Orthorhombic SnGe9 from first principles

The starting structure is that of Ge (Fd-3m), with 1/10 of the Ge replaced by Sn in one ordered arrangement.

GPAW relaxed the cell in PBE, with GPAW's PBE PAW data sets, plane waves to 550 eV, Gaussian smearing of 0.1 eV. A copy was also relaxed with the machine-learned potential PET-OMat-S.

Computing times, on virtual CPUs of a shared server
Method | k-points | One run
PBE (GPAW) | 7×7×7 | 4.4 min on 8 CPUs
r2SCAN (GPAW) | 7×7×7 | 25 min on 8 CPUs
PET-OMat-S | n/a | under 1 s on 1 CPU
One run is the wall time to compute the 10-atom cell from scratch, at fixed geometry with those k-points, plus any analysis of its bands, orbitals and charges, which differs between methods.

The density of states is a broadened average over interpolated bands, and can be 20% or more from the value at the Fermi level itself.

data_SnGe9
_symmetry_space_group_name_H-M 'Imm2'
_symmetry_Int_Tables_number 44
_cell_length_a 4.14
_cell_length_b 20.705
_cell_length_c 5.855
_cell_angle_alpha 90
_cell_angle_beta 90
_cell_angle_gamma 90
loop_
_atom_site_label
_atom_site_fract_x
_atom_site_fract_y
_atom_site_fract_z
Ge1 0 0.3938 0.0067
Ge2 0 0.103 0.7495
Ge3 0 0 0.9722
Ge4 0 0.1999 0.0066
Ge5 0 0.2972 0.7515
Sn1 0.5 0 0.2493

Formation energy (eV/atom): PBE gives 0.017, PET-OMat-S gives 0.017
Volume per atom (Å³): PBE gives 25.09, PET-OMat-S gives 25.14
Bulk modulus (GPa): PET-OMat-S gives 53
Density of states at E_F (states/eV per atom): PBE gives 0.04

It has no band gap in PBE, and the states at the Fermi level are mainly Ge p and Ge s.

The measured band gap is 0.38 eV at 300 K (Lemieux-Leduc et al., 2024; one of 2 reports; on samples of about this composition whose sites are disordered), while PBE gives 0.00 eV.

At 0 K, PET-OMat-S finds no imaginary vibration in a supercell of 80 atoms.